Computed properties of Al2InGaSe2S2 (P1)

This crystal was derived from In3GaSe2S2 (Cm; itself made from InSe by substitution) by replacing 66.7% of the In by Al in an ordered pattern, then rearranging the Ga and In atoms into a pattern of space group P1.

We optimised the atoms and lattice with plane-wave HSE06+D3 in VASP. For comparison we relaxed it with r2SCAN+D3(BJ) (VASP).

Computing times, on virtual CPUs of a shared Intel Xeon server
Method | k-points | One run
HSE06+D3 (VASP) | 2×2×2 | 20 min on 16 CPUs
r2SCAN+D3(BJ) (VASP) | 3×3×2 | 3.9 min on 8 CPUs
r2SCAN+D4 (VASP) | 3×3×2 | 7.4 min on 4 CPUs
mTASK (VASP) | 3×3×2 | 20 min on 4 CPUs
r2SCANh (VASP) | 2×2×1 | 97 s on 16 CPUs
One run is the wall time to compute the 24-atom cell from scratch, at fixed geometry with those k-points, plus any analysis of its bands, orbitals and charges, which differs between methods. Semilocal runs correct the energies, forces and stresses of HSE06+D3 (VASP) for a coarse k-mesh, and a single run's time leaves them out.

The formation energy's elemental references include the S8 molecule. HSE06+D3 (VASP): In tests on layered crystals, this functional mostly had a layer's own lattice within 1%, but put the layers 2 to 3% too far apart. The HSE06+D3 k-mesh is coarse, which can put its gap about 0.05 eV off.

The crystal is triclinic (P1). Its primitive cell in extended XYZ format, in Å:
24
Lattice="-5.138 -5.6301 0.0411 -5.1365 5.6286 0.0452 3.1142 -0.0024 -10.8986" pbc="T T T"
S -5.99 -0.023 -3.83
S -0.667 1.76 -3.968
S -0.674 -1.804 -3.97
S -4.343 0.121 -9.35
S 0.791 1.789 -9.399
S 0.965 -1.859 -9.491
Ga 1.9 0.054 -10.571
Ga -3.239 1.858 -10.526
Ga 0.383 -0.025 -5.103
In -3.184 -1.861 -10.505
In -4.698 1.812 -5.038
In -4.699 -1.854 -5.037
Se -2.996 0.046 -1.541
Se -2.99 -3.756 -1.538
Se -3.192 3.77 -1.479
Se -1.334 -0.026 -7.042
Se -1.541 -3.794 -6.994
Se -1.529 3.756 -6.993
Al -9.016 0.064 -0.133
Al -3.884 1.85 -0.175
Al -3.709 -1.856 -0.246
Al -7.45 -0.023 -5.587
Al -2.136 1.813 -5.704
Al -2.143 -1.856 -5.699

Band gap (eV): HSE06+D3 gives 2.33, r2SCAN+D3(BJ) gives 1.93
Formation energy (eV/atom): r2SCAN+D3(BJ) gives −0.787
Volume per atom (Å³): HSE06+D3 gives 26.20, r2SCAN+D3(BJ) gives 24.68

In HSE06+D3 the gap is indirect; the valence edge is mainly S p and Se p. mTASK in the program VASP disagrees on the band gap, giving 3.18 eV.

At 0 K, the machine-learned potential PET-OMat-S+D3(BJ) finds no imaginary vibration at the zone centre.